Relaxed structures: AuCuSn2

In AuCuSn2, every Sn atom was replaced by Ge or In. Each began in the structure of AuCuSn2, and the atoms and the lattice relaxed within its symmetry.

AuCuSn2 (P-3m1), relaxed in r2SCAN (our DFT code):
{"group": "P-3m1", "cell": {"a": 4.253, "c": 5.271}, "sites": [["Au", "1a", 0, 0, 0], ["Cu", "1b", 0, 0, 0.5], ["Sn", "2d", "1/3", "2/3", 0.2734]]}

AuCuSn2 (P-3m1), relaxed in LDA (SIESTA):
{"group": "P-3m1", "cell": {"a": 4.188, "c": 5.195}, "sites": [["Au", "1a", 0, 0, 0], ["Cu", "1b", 0, 0, 0.5], ["Sn", "2d", "1/3", "2/3", 0.2734]]}

AuCuGe2 (P-3m1), relaxed in PBEsol (our DFT code):
{"group": "P-3m1", "cell": {"a": 3.897, "c": 5.164}, "sites": [["Au", "1a", 0, 0, 0], ["Cu", "1b", 0, 0, 0.5], ["Ge", "2d", "1/3", "2/3", 0.2848]]}

AuCuIn2 (P-3m1), relaxed in PBEsol (our DFT code):
{"group": "P-3m1", "cell": {"a": 4.211, "c": 5.216}, "sites": [["Au", "1a", 0, 0, 0], ["Cu", "1b", 0, 0, 0.5], ["In", "2d", "1/3", "2/3", 0.2729]]}

AuCuIn2 (P-3m1), relaxed in r2SCAN (our DFT code):
{"group": "P-3m1", "cell": {"a": 4.236, "c": 5.255}, "sites": [["Au", "1a", 0, 0, 0], ["Cu", "1b", 0, 0, 0.5], ["In", "2d", "1/3", "2/3", 0.2734]]}

AuCuIn2 (P-3m1), relaxed in LDA (SIESTA):
{"group": "P-3m1", "cell": {"a": 4.146, "c": 5.191}, "sites": [["Au", "1a", 0, 0, 0], ["Cu", "1b", 0, 0, 0.5], ["In", "2d", "1/3", "2/3", 0.2738]]}

AuCuGe2 (P-3m1), held on the lattice of AuCuSn2, relaxed in PBEsol (our DFT code):
{"group": "P-3m1", "cell": {"a": 4.231, "c": 5.234}, "sites": [["Au", "1a", 0, 0, 0], ["Cu", "1b", 0, 0, 0.5], ["Ge", "2d", "1/3", "2/3", 0.2737]]}

AuCuGe2 (P-3m1), held on the lattice of AuCuSn2, relaxed in PBE (GPAW):
{"group": "P-3m1", "cell": {"a": 4.304, "c": 5.349}, "sites": [["Au", "1a", 0, 0, 0], ["Cu", "1b", 0, 0, 0.5], ["Ge", "2d", "1/3", "2/3", 0.2739]]}
